Relaxed structures: Y2Sc2InN5

In Y2Sc2InN5, every In atom was replaced by Al or Ga. Each began in the structure of Y2Sc2InN5, and the atoms and the lattice relaxed within its symmetry.

Y2Sc2GaN5 (Cm), held on the lattice of Y2Sc2InN5, relaxed in PBEsol (VASP):
{"group": "Cm", "cell": {"a": 10.405, "b": 4.685, "c": 7.374, "beta": 134.72}, "sites": [["Ga", "2a", 0.0352, 0, 0.0249], ["N", "2a", 0.0038, 0.5, 0.0144], ["N", "2a", 0.0918, 0, 0.8055], ["N", "2a", 0.1811, 0.5, 0.5657], ["N", "2a", 0.2908, 0, 0.3824], ["N", "2a", 0.3931, 0.5, 0.2064], ["Sc", "2a", 0.2925, 0.5, 0.3903], ["Sc", "2a", 0.4069, 0, 0.2048], ["Y", "2a", 0.1041, 0.5, 0.8061], ["Y", "2a", 0.2007, 0, 0.5994]]}
